Crystal record: Pd7Sn (Fm-3m)

The starting structure is a calculated one from the Alexandria database (agm002351115).

Method
Structure relaxed by r2SCAN in the program VASP. Also run on that structure: the hybrid HSE06 (VASP). Relaxed separately: PBEsol (VASP) and the machine-learned potential MACE-MPA-0.

Computing times, on virtual CPUs of a shared AMD EPYC server
Method | k-points | One run
r2SCAN (VASP) | 8×8×8 | not given
r2SCAN (GPAW) | 8×8×8 | 5.4 min on 8 CPUs
PBEsol (VASP) | 8×8×8 | not given
SCAN (VASP) | 8×8×8 | not given
OFR2 (VASP) | 8×8×8 | not given
HSE06 (VASP) | 6×6×6 | not given
RPA@PBEsol (VASP) | n/a | not given
MACE-MPA-0 | n/a | under 1 s on 1 CPU
PBEsol+DMFT (w2dynamics) | 12×12×12 | not given
One run is the wall time to compute the 8-atom cell from scratch, at fixed geometry with those k-points, plus any analysis of its bands, orbitals and charges, which differs between methods. HSE06 (VASP) takes its exact exchange from every second k-point along each axis. The RPA's time for a cell covers about twenty starts of its program, on the primitive cell and several k-meshes, which count as one run. DMFT's k-points and times are for primitive cells, which can have fewer atoms, and one run covers its bands and all the iterations of its loop.

HSE06 tends to make a metal's bands too wide and its moments too large, so a GGA is often nearer to measurement. The density of states is a broadened average over interpolated bands, and can be 20% or more from the value at the Fermi level itself.

Structure
data_Pd7Sn
_symmetry_space_group_name_H-M 'Fm-3m'
_symmetry_Int_Tables_number 225
_cell_length_a 7.919
_cell_length_b 7.919
_cell_length_c 7.919
_cell_angle_alpha 90
_cell_angle_beta 90
_cell_angle_gamma 90
loop_
_atom_site_label
_atom_site_fract_x
_atom_site_fract_y
_atom_site_fract_z
Pd1 0 0 0
Pd2 0 0.25 0.25
Sn1 0 0 0.5

Stability
At 0 K, MACE-MPA-0 finds no imaginary vibration in a supercell of 64 atoms. The RPA's numerical error is about 5 meV per atom in a crystal with a clear gap and 15 in one without (40 in a magnetic metal), or at times three times that, so it doesn't resolve smaller differences. In RPA@PBEsol (VASP), at the r2SCAN geometry and so with some strain energy, this crystal's formation energy from the elements is −0.306 eV/atom.

Properties
Property | r2SCAN | HSE06 | PBEsol | MACE-MPA-0
Formation energy (eV/atom) | −0.268 | n/a | −0.281 | −0.252
Volume per atom (Å³) | 15.52 | n/a | 15.10 | 16.07
Bulk modulus (GPa) | n/a | n/a | n/a | 144
Density of states at E_F (states/eV per atom) | 1.12 | 0.60 | 1.19 | n/a

It has no band gap in r2SCAN, and the states at the Fermi level are mainly Pd d. It has none in HSE06 either. Dynamical mean-field theory (PBEsol+DMFT in w2dynamics; U = 5.1 eV and J = 0.7 eV on Pd d) describes the paramagnet at 600 K. Such results depend on U and J. The paramagnet is a Fermi liquid. It has a mass enhancement of 1.1 and no large unscreened d moment.